Magnetic moments of LuCr6Ge6 (P6/mmm)

The starting structure is that of LuFe6Ge6 (P6/mmm), with Fe replaced by Cr.

VASP relaxed the atoms and the lattice in PBE, with PBE PAW potentials (Cr_pv, Ge_d, Lu_3), a 520 eV cutoff, Gaussian smearing of 0.1 eV and 6×6×3 k-points along the computed cell's own vectors. The spins are collinear and spin–orbit coupling is left out, so no moment has an orbital part. An atom's moment is the part within a sphere round it, so the atoms' moments needn't add up to the cell's.

Computing times, on virtual CPUs of a shared server
Method | k-points | Work | Runs | Total CPU time
PBE (VASP) | 6×6×3 | 1 cell of 13 atoms, relaxed | 5 | 4.1 h
A total includes any relaxation, mostly from another method's geometry, and further runs for band edges, spin states, other properties or references, whose cells and meshes can differ.

The PBE formation energy is against the pure elements, each relaxed by the same method, and has no fitted corrections. In a test on known compounds, such values lay typically 0.05 eV per atom from measured enthalpies, and over 0.18 in one case of ten. It doesn't show whether the crystal is stable against other compounds.

The crystal is hexagonal, P6/mmm (No. 191), with a = 5.086 Å, c = 8.293 Å. These and the sites are of the conventional cell, and the computed one has 13 atoms.

Element | Site | Position | Spin moment in PBE (μB)
Cr | 6i | 0, 1/2, 0.2494 | 0.00
Ge | 2e | 0, 0, 0.3447 | 0.00
Ge | 2d | 1/3, 2/3, 1/2 | 0.00
Ge | 2c | 1/3, 2/3, 0 | 0.00
Lu | 1a | 0, 0, 0 | 0.00

Net spin moment of the 13-atom cell: PBE gives 0.01 μB
Formation energy: PBE gives −0.192 eV/atom
Volume: PBE gives 14.29 Å³ per atom

In PBE the state given has no atom with a moment of 0.1 μB or more, and no gap or one of under 0.1 eV. Its spins started with sizes of 3 μB on Cr. The crystal was first relaxed from a start with parallel spins, and two other patterns of signs were then tried at that geometry. Both ended with much the same moments as the first. An order that wasn't tried may lie lower. The relaxation kept the symmetry of the atoms and their starting spins. Any distortions of under 0.02 Å were then averaged out.

The measured lattice constant a is 5.1509 Å at 295 K (Riedel et al., 2025), while PBE gives 5.086 Å. The measured lattice constant c is 8.2654 Å at 295 K (Riedel et al., 2025), while PBE gives 8.293 Å.